Relaxed structures: WRh2Co

In WRh2Co, every Rh atom was replaced by Ag, Ir or Pt. Each began in the structure of WRh2Co, and the atoms and the lattice relaxed within its symmetry.

WIr2Co (Cmcm), relaxed in PBEsol:
{"group": "Cmcm", "cell": {"a": 5.386, "b": 9.293, "c": 4.269}, "sites": [["Co", "4c", 0, 0.3339, 0.75], ["Ir", "8g", 0.2442, 0.4135, 0.25], ["W", "4c", 0, 0.1697, 0.25]]}

WPt2Co (Cmcm), held on the lattice of WRh2Co, spin-polarized, relaxed in PBEsol:
{"group": "Cmcm", "cell": {"a": 5.326, "b": 9.246, "c": 4.232}, "sites": [["Co", "4c", 0, 0.3281, 0.25], ["Pt", "8g", 0.2487, 0.4128, 0.75], ["W", "4c", 0, 0.173, 0.75]]}
